Relaxed structures: GeSb2Te4

In a sheet of GeSb2Te4, a fraction x of the Ge atoms was replaced by Sn. Every composition used one cell of 21 atoms with 3 of these sites, and the atoms and the in-plane lattice relaxed.

A sheet of SnGe2Sb6Te12, relaxed in PBE (VASP):
21
Lattice="0 7.4959 0 -6.4917 -3.748 0 0 0 23.9419" pbc="T T F"
Te -4.328 0 6.505
Te 0 0 6.465
Te -2.164 3.748 6.505
Sb -2.149 -1.241 8.177
Sb -4.342 2.507 8.177
Sb 0 2.482 8.177
Te -4.257 -2.458 10.194
Te -2.234 1.29 10.194
Te 0 4.916 10.194
Ge -4.328 0 11.971
Sn 0 0 11.971
Ge -2.164 3.748 11.971
Te -2.234 -1.29 13.748
Te -4.257 2.458 13.748
Te 0 2.58 13.748
Sb -4.342 -2.507 15.765
Sb -2.149 1.241 15.765
Sb 0 5.014 15.765
Te -4.328 0 17.437
Te -2.164 3.748 17.437
Te 0 0 17.477

A sheet of Sn2GeSb6Te12, relaxed in PBE (VASP):
21
Lattice="0 7.5401 0 -6.5299 -3.77 0 0 0 24.0128" pbc="T T F"
Te -4.353 0 6.472
Te 0 0 6.503
Te -2.177 3.77 6.472
Sb -2.188 -1.263 8.153
Sb -4.342 2.507 8.153
Sb 0 2.527 8.153
Te -4.423 -2.553 10.157
Te -2.107 1.217 10.157
Te 0 5.107 10.157
Sn -4.353 0 12.006
Ge 0 0 12.006
Sn -2.177 3.77 12.006
Te -2.107 -1.217 13.856
Te 0 2.433 13.856
Te -4.423 2.553 13.856
Sb -4.342 -2.507 15.86
Sb -2.188 1.263 15.86
Sb 0 5.013 15.86
Te -4.353 0 17.541
Te 0 0 17.51
Te -2.177 3.77 17.541

A sheet of SnSb2Te4, relaxed in PBE (VASP):
21
Lattice="0 7.5784 0 -6.5631 -3.7892 0 0 0 24.0838" pbc="T T F"
Te -4.375 0 6.47
Te 0 0 6.47
Te -2.188 3.789 6.47
Sb -2.188 -1.263 8.127
Sb -4.375 2.526 8.127
Sb 0 2.526 8.127
Te -4.375 -2.526 10.116
Te -2.188 1.263 10.116
Te 0 5.052 10.116
Sn -4.375 0 12.042
Sn 0 0 12.042
Sn -2.188 3.789 12.042
Te -2.188 -1.263 13.968
Te -4.375 2.526 13.968
Te 0 2.526 13.968
Sb -4.375 -2.526 15.956
Sb -2.188 1.263 15.956
Sb 0 5.052 15.956
Te -4.375 0 17.614
Te 0 0 17.614
Te -2.188 3.789 17.614
